Relaxed structures: In3GaN2As2

One point defect at a time was put into In3GaN2As2: N vacancy; As-on-N antisite. The perfect cell has 32 atoms. Its lattice was held, and the atoms relaxed.

In3GaN2As2 (Cmm2), relaxed in r2SCAN:
{"group": "Cmm2", "cell": {"a": 7.56, "b": 7.79, "c": 5.431}, "sites": [["As", "4e", 0, 0.235, 0.7662], ["Ga", "2a", 0, 0, 0.0588], ["In", "2b", 0, 0.5, 0.0378], ["In", "4c", 0.25, 0.25, 0.4453], ["N", "4d", 0.2339, 0, 0.2402]]}

A neutral N vacancy in In3GaN2As2 (Cmm2), 32-atom cell, relaxed in r2SCAN:
31
Lattice="-7.5596 0 -5.4305 7.5596 0 -5.4305 0 -7.7897 5.4305" pbc="T T T"
As 0.09 -1.807 -9.436
In -1.931 -1.973 -7.859
In 2.059 -2.086 -7.757
N -2.092 0 -6.744
In 3.688 0 -6.022
In 0.028 -3.995 -5.661
In -4.04 0 -5.548
Ga -0.81 0 -5.38
As 3.821 -1.953 -4.275
As 0.082 -1.864 -4.263
As -3.698 -2.096 -4.151
As 0.09 -5.983 -4.006
In -5.592 -5.915 -2.471
In 1.968 -1.875 -2.471
In -1.931 -5.817 -2.429
In 5.774 -5.836 -2.431
In -1.786 -1.954 -2.431
In 2.059 -5.704 -2.327
N -5.508 -4.037 -1.293
N -1.98 -3.873 -1.311
N 5.58 -3.917 -1.311
N 2.052 -3.753 -1.293
N -1.677 0 -1.337
N 1.688 0 -1.309
Ga -3.737 -3.894 -0.307
Ga 3.822 -3.896 -0.307
Ga -0.025 0 -0.252
In 0.028 -3.795 -0.231
As 0.082 -5.925 1.168
As 3.821 -5.837 1.156
As -3.698 -5.693 1.279

A neutral N vacancy in In3GaN2As2 (Cmm2), 32-atom cell, relaxed in PBEsol:
31
Lattice="-7.4627 0 -5.4683 7.4627 0 -5.4683 0 -7.768 5.4683" pbc="T T T"
As 0.101 -1.792 -9.508
In -1.906 -1.967 -7.905
In 2.023 -2.037 -7.747
N -2.07 0 -6.806
In 3.624 0 -6.085
In 0.028 -3.995 -5.7
In -3.981 0 -5.575
Ga -0.787 0 -5.439
As 0.101 -1.859 -4.308
As 3.774 -1.939 -4.32
As 3.786 -5.664 -4.173
As -3.677 -2.104 -4.173
As 0.101 -5.976 -4.039
In -5.51 -5.897 -2.469
In 5.704 -5.819 -2.455
In -1.759 -1.949 -2.455
In 1.952 -1.871 -2.469
In -1.906 -5.801 -2.436
In 2.023 -5.731 -2.279
N -1.67 0 -1.362
N -5.443 -4.027 -1.306
N -1.948 -3.863 -1.326
N 5.514 -3.905 -1.326
N 2.019 -3.741 -1.306
N 1.669 0 -1.32
Ga -3.691 -3.883 -0.32
Ga 3.772 -3.885 -0.32
Ga -0.035 0 -0.263
In 0.028 -3.773 -0.231
As 3.774 -5.829 1.148
As 0.101 -5.909 1.161

A neutral As-on-N antisite in In3GaN2As2 (Cmm2), 32-atom cell, relaxed in r2SCAN:
32
Lattice="-7.5596 0 -5.4305 7.5596 0 -5.4305 0 -7.7897 5.4305" pbc="T T T"
In -1.9 -1.957 -7.822
N -1.951 0 -6.718
As 1.8 0 -6.734
In -0.015 -3.907 -5.674
In -3.9 0 -5.597
Ga -0.371 0 -5.558
In 4.115 0 -5.469
As -0.042 -5.939 -4.181
As -3.703 -2.082 -4.195
As -3.75 -5.673 -4.138
As 3.809 -2.117 -4.138
As -0.03 -1.885 -4.128
In 1.912 -5.522 -2.596
In -5.648 -2.268 -2.596
In -5.656 -5.922 -2.455
In 1.903 -1.867 -2.455
In -1.9 -5.833 -2.392
In 5.681 -5.824 -2.377
In -1.878 -1.966 -2.377
N -5.551 -4.029 -1.309
N -2.016 -3.895 -1.305
N 5.544 -3.894 -1.305
N 2.008 -3.761 -1.309
N -1.65 0 -1.306
N 1.766 0 -1.308
Ga -3.767 -3.922 -0.344
Ga 3.793 -3.868 -0.344
Ga 0.068 0 -0.299
In -0.015 -3.883 -0.244
As -3.703 -5.708 1.236
As -0.042 -1.85 1.249
As -0.03 -5.905 1.303

A neutral As-on-N antisite in In3GaN2As2 (Cmm2), 32-atom cell, relaxed in PBEsol:
32
Lattice="-7.4627 0 -5.4683 7.4627 0 -5.4683 0 -7.768 5.4683" pbc="T T T"
In -1.876 -1.948 -7.862
N -1.948 0 -6.769
As 1.78 0 -6.788
In -0.016 -3.901 -5.705
In -3.859 0 -5.612
Ga -0.378 0 -5.605
In 4.062 0 -5.487
As -0.048 -5.933 -4.211
As -3.694 -5.64 -4.175
As -3.639 -2.092 -4.227
As 3.768 -2.128 -4.175
As -0.027 -1.874 -4.167
In 1.889 -5.497 -2.612
In -5.574 -2.271 -2.612
In -5.578 -5.912 -2.47
In 1.885 -1.856 -2.47
In -1.876 -5.82 -2.394
In 5.617 -5.811 -2.379
In -1.846 -1.957 -2.379
N -5.493 -4.025 -1.323
N -1.986 -3.885 -1.32
N 5.477 -3.883 -1.32
N 1.97 -3.743 -1.323
N -1.635 0 -1.315
N 1.751 0 -1.321
Ga -3.726 -3.913 -0.363
Ga 3.737 -3.855 -0.363
Ga 0.069 0 -0.307
In -0.016 -3.867 -0.237
As -3.639 -5.676 1.241
As -0.027 -5.894 1.301
As -0.048 -1.835 1.257
